Relaxed structures: ZnAl2Se4

The amount of As in ZnAl2Se4 was varied, by putting it in place of one Se atom (next to 3 Al) in cells of 28 and 14 atoms. In each cell the atoms and the lattice relaxed.

ZnAl2Se4 (Ama2), relaxed in revPBE+D3(BJ) (VASP):
{"group": "Ama2", "cell": {"a": 7.748, "b": 7.736, "c": 10.783}, "sites": [["Al", "4a", 0, 0, 0.5077], ["Al", "4b", 0.25, 0.2363, 0.7503], ["Se", "4b", 0.25, 0.0079, 0.3692], ["Se", "4b", 0.25, 0.4752, 0.3606], ["Se", "8c", 0.0148, 0.2488, 0.1351], ["Zn", "4a", 0, 0, 0.992]]}

As substituting for Se (next to 3 Al) in ZnAl2Se4 (Ama2), 12.5% As, spin-polarized, relaxed in PBE (GPAW):
14
Lattice="2.74 -2.74 -5.5394 2.8148 -2.8148 5.6156 -5.6938 -5.6938 0" pbc="T T T"
Zn -2.941 -8.382 -5.455
Zn -0.158 -5.6 -5.455
Se 1.328 -4.175 -4.099
Se -1.627 -6.914 -4.012
Al -0.192 -8.349 -2.768
Al -0.006 -2.84 -2.62
Se 1.347 -6.994 -1.457
Se 4.147 -4.194 -1.457
Se -4.249 -7.025 -1.419
Se -1.516 -4.292 -1.419
Al -2.909 -8.465 -0.02
Al -0.076 -5.632 -0.02
Se -1.459 -7.082 1.433
As 1.457 -4.304 1.414

As substituting for Se (next to 3 Al) in ZnAl2Se4 (Ama2), 12.5% As, spin-polarized, relaxed in revPBE+D3(BJ) (VASP):
14
Lattice="2.6093 -2.6093 -5.4387 2.6961 -2.6961 5.529 -5.5155 -5.5155 0" pbc="T T T"
Zn -2.894 -8.108 -5.368
Zn -0.166 -5.379 -5.368
Se 1.378 -4.136 -3.971
Se -1.636 -6.637 -3.929
Al -0.231 -8.043 -2.652
Al -0.04 -2.718 -2.639
Se -4.072 -6.732 -1.49
Se -1.541 -4.201 -1.49
Se 1.313 -6.654 -1.434
Se 3.897 -4.07 -1.434
Al -0.114 -5.369 0.019
Al 2.611 -2.643 0.019
Se -1.401 -6.872 1.443
As 1.209 -3.966 1.507
